Relaxed structures: TiVO4

Films of TiVO4 with (100) faces were cut to different thicknesses. Each has the bulk's composition, and bare surfaces. The in-plane lattice was held at the bulk's, and all atoms relaxed.

The (100) surface of TiVO4 (I-4m2), 5.6 Å film, spin-polarized, relaxed in PBE:
18
Lattice="3.7665 0 0 0 9.5664 0 0 0 16.7665" pbc="T T F"
O 1.883 6.839 6.092
O 0 5.124 6.262
Ti 0 7.189 6.542
O 0 8.996 6.576
V 1.883 4.842 6.665
O 1.883 3.078 6.77
O 1.883 0.218 8.383
O 0 1.756 8.383
Ti 1.883 2.147 8.383
O 1.883 5.151 8.383
O 0 7.237 8.383
V 0 9.411 8.383
O 1.883 3.078 9.997
V 1.883 4.842 10.101
Ti 0 7.189 10.225
O 0 8.996 10.19
O 0 5.124 10.504
O 1.883 6.839 10.675
